Relaxed structures: Hf5Sn3

In Hf5Sn3, one Hf atom in 20 (8-fold site) was replaced by Sc, Zr or Nb. All runs used one cell of 32 atoms, in which the atoms and the lattice relaxed.

Hf5Sn3 (P63/mcm), relaxed in HSE06:
{"group": "P6_3/mcm", "cell": {"a": 8.404, "c": 5.726}, "sites": [["Hf", "4d", "1/3", "2/3", 0], ["Hf", "6g", 0, 0.2468, 0.25], ["Sn", "6g", 0, 0.3928, 0.75]]}

Hf5Sn3 (P63/mcm), relaxed in HSE12s:
{"group": "P6_3/mcm", "cell": {"a": 8.409, "c": 5.733}, "sites": [["Hf", "4d", "1/3", "2/3", 0], ["Hf", "6g", 0, 0.2467, 0.25], ["Sn", "6g", 0, 0.3928, 0.75]]}

Sc substituting for Hf (8-fold site) in Hf5Sn3 (P63/mcm), 1 in 20, relaxed in r2SCAN:
{"group": "P312", "cell": {"a": 8.4, "c": 11.438}, "sites": [["Hf", "1d", "1/3", "2/3", 0.5], ["Hf", "1e", "2/3", "1/3", 0], ["Hf", "1f", "2/3", "1/3", 0.5], ["Hf", "2h", "1/3", "2/3", 0.252], ["Hf", "2i", "2/3", "1/3", 0.2499], ["Hf", "6l", 0.0001, 0.2456, 0.625], ["Hf", "6l", 0.2441, 0.0012, 0.1272], ["Sc", "1c", "1/3", "2/3", 0], ["Sn", "6l", 0.0014, 0.3941, 0.8755], ["Sn", "6l", 0.393, 0.0004, 0.3754]]}

Sc substituting for Hf (8-fold site) in Hf5Sn3 (P63/mcm), 1 in 20, relaxed in PBEsol:
{"group": "P312", "cell": {"a": 8.34, "c": 11.333}, "sites": [["Hf", "1d", "1/3", "2/3", 0.5], ["Hf", "1e", "2/3", "1/3", 0], ["Hf", "1f", "2/3", "1/3", 0.5], ["Hf", "2h", "1/3", "2/3", 0.2515], ["Hf", "2i", "2/3", "1/3", 0.2498], ["Hf", "6l", 0.0001, 0.2447, 0.6251], ["Hf", "6l", 0.243, 0.0013, 0.127], ["Sc", "1c", "1/3", "2/3", 0], ["Sn", "6l", 0.0015, 0.3948, 0.8757], ["Sn", "6l", 0.3935, 0.0004, 0.3754]]}

Sc substituting for Hf (8-fold site) in Hf5Sn3 (P63/mcm), 1 in 20, relaxed in HSE06:
{"group": "P312", "cell": {"a": 8.4, "c": 11.466}, "sites": [["Hf", "1d", "1/3", "2/3", 0.5], ["Hf", "1e", "2/3", "1/3", 0], ["Hf", "1f", "2/3", "1/3", 0.5], ["Hf", "2h", "1/3", "2/3", 0.252], ["Hf", "2i", "2/3", "1/3", 0.2499], ["Hf", "6l", 0.0002, 0.2469, 0.6249], ["Hf", "6l", 0.2457, 0.0011, 0.1273], ["Sc", "1c", "1/3", "2/3", 0], ["Sn", "6l", 0.0012, 0.3937, 0.8756], ["Sn", "6l", 0.3929, 0.0005, 0.3754]]}

Zr substituting for Hf (8-fold site) in Hf5Sn3 (P63/mcm), 1 in 20, relaxed in r2SCAN:
{"group": "P312", "cell": {"a": 8.408, "c": 11.435}, "sites": [["Hf", "1d", "1/3", "2/3", 0.5], ["Hf", "1e", "2/3", "1/3", 0], ["Hf", "1f", "2/3", "1/3", 0.5], ["Hf", "2h", "1/3", "2/3", 0.25], ["Hf", "2i", "2/3", "1/3", 0.2502], ["Hf", "6l", 0.0001, 0.2457, 0.125], ["Hf", "6l", 0.2456, 0.0001, 0.6244], ["Sn", "6l", 0, 0.3929, 0.3749], ["Sn", "6l", 0.3928, 0.0006, 0.8745], ["Zr", "1c", "1/3", "2/3", 0]]}

Zr substituting for Hf (8-fold site) in Hf5Sn3 (P63/mcm), 1 in 20, relaxed in PBEsol:
{"group": "P312", "cell": {"a": 8.347, "c": 11.336}, "sites": [["Hf", "1d", "1/3", "2/3", 0.5], ["Hf", "1e", "2/3", "1/3", 0], ["Hf", "1f", "2/3", "1/3", 0.5], ["Hf", "2h", "1/3", "2/3", 0.2499], ["Hf", "2i", "2/3", "1/3", 0.2502], ["Hf", "6l", 0.0001, 0.2449, 0.125], ["Hf", "6l", 0.2447, 0.0001, 0.6245], ["Sn", "6l", 0.0001, 0.3934, 0.3749], ["Sn", "6l", 0.3933, 0.0005, 0.8746], ["Zr", "1c", "1/3", "2/3", 0]]}

Zr substituting for Hf (8-fold site) in Hf5Sn3 (P63/mcm), 1 in 20, relaxed in HSE06:
{"group": "P312", "cell": {"a": 8.408, "c": 11.458}, "sites": [["Hf", "1d", "1/3", "2/3", 0.5], ["Hf", "1e", "2/3", "1/3", 0], ["Hf", "1f", "2/3", "1/3", 0.5], ["Hf", "2h", "1/3", "2/3", 0.2498], ["Hf", "2i", "2/3", "1/3", 0.2501], ["Hf", "6l", 0, 0.2467, 0.1248], ["Hf", "6l", 0.2467, 0.0001, 0.6243], ["Sn", "6l", 0.0001, 0.3929, 0.3748], ["Sn", "6l", 0.3927, 0.0003, 0.8746], ["Zr", "1c", "1/3", "2/3", 0]]}

Nb substituting for Hf (8-fold site) in Hf5Sn3 (P63/mcm), 1 in 20, relaxed in r2SCAN:
{"group": "P312", "cell": {"a": 8.394, "c": 11.38}, "sites": [["Hf", "1d", "1/3", "2/3", 0.5], ["Hf", "1e", "2/3", "1/3", 0], ["Hf", "1f", "2/3", "1/3", 0.5], ["Hf", "2h", "1/3", "2/3", 0.2465], ["Hf", "2i", "2/3", "1/3", 0.2494], ["Hf", "6l", 0.2455, 0.0003, 0.6247], ["Hf", "6l", 0.2456, 0.0006, 0.1243], ["Nb", "1c", "1/3", "2/3", 0], ["Sn", "6l", 0.0008, 0.3936, 0.3742], ["Sn", "6l", 0.0017, 0.3943, 0.8769]]}

Nb substituting for Hf (8-fold site) in Hf5Sn3 (P63/mcm), 1 in 20, relaxed in PBEsol:
{"group": "P312", "cell": {"a": 8.333, "c": 11.285}, "sites": [["Hf", "1d", "1/3", "2/3", 0.5], ["Hf", "1e", "2/3", "1/3", 0], ["Hf", "1f", "2/3", "1/3", 0.5], ["Hf", "2h", "1/3", "2/3", 0.2466], ["Hf", "2i", "2/3", "1/3", 0.2493], ["Hf", "6l", 0.2446, 0.0007, 0.1244], ["Hf", "6l", 0.2446, 0.0002, 0.6248], ["Nb", "1c", "1/3", "2/3", 0], ["Sn", "6l", 0.0007, 0.3941, 0.3742], ["Sn", "6l", 0.0019, 0.3951, 0.8771]]}

Nb substituting for Hf (8-fold site) in Hf5Sn3 (P63/mcm), 1 in 20, relaxed in HSE06:
{"group": "P312", "cell": {"a": 8.394, "c": 11.398}, "sites": [["Hf", "1d", "1/3", "2/3", 0.5], ["Hf", "1e", "2/3", "1/3", 0], ["Hf", "1f", "2/3", "1/3", 0.5], ["Hf", "2h", "1/3", "2/3", 0.2459], ["Hf", "2i", "2/3", "1/3", 0.2493], ["Hf", "6l", 0.2464, 0.0007, 0.1243], ["Hf", "6l", 0.2465, 0.0005, 0.6246], ["Nb", "1c", "1/3", "2/3", 0], ["Sn", "6l", 0.001, 0.3938, 0.3741], ["Sn", "6l", 0.002, 0.3946, 0.8772]]}

Nb substituting for Hf (8-fold site) in Hf5Sn3 (P63/mcm), 1 in 20, relaxed in HSE12s:
{"group": "P312", "cell": {"a": 8.398, "c": 11.411}, "sites": [["Hf", "1d", "1/3", "2/3", 0.5], ["Hf", "1e", "2/3", "1/3", 0], ["Hf", "1f", "2/3", "1/3", 0.5], ["Hf", "2h", "1/3", "2/3", 0.2457], ["Hf", "2i", "2/3", "1/3", 0.2493], ["Hf", "6l", 0.2464, 0.0006, 0.1242], ["Hf", "6l", 0.2465, 0.0004, 0.6246], ["Nb", "1c", "1/3", "2/3", 0], ["Sn", "6l", 0.001, 0.3938, 0.374], ["Sn", "6l", 0.0019, 0.3946, 0.8772]]}
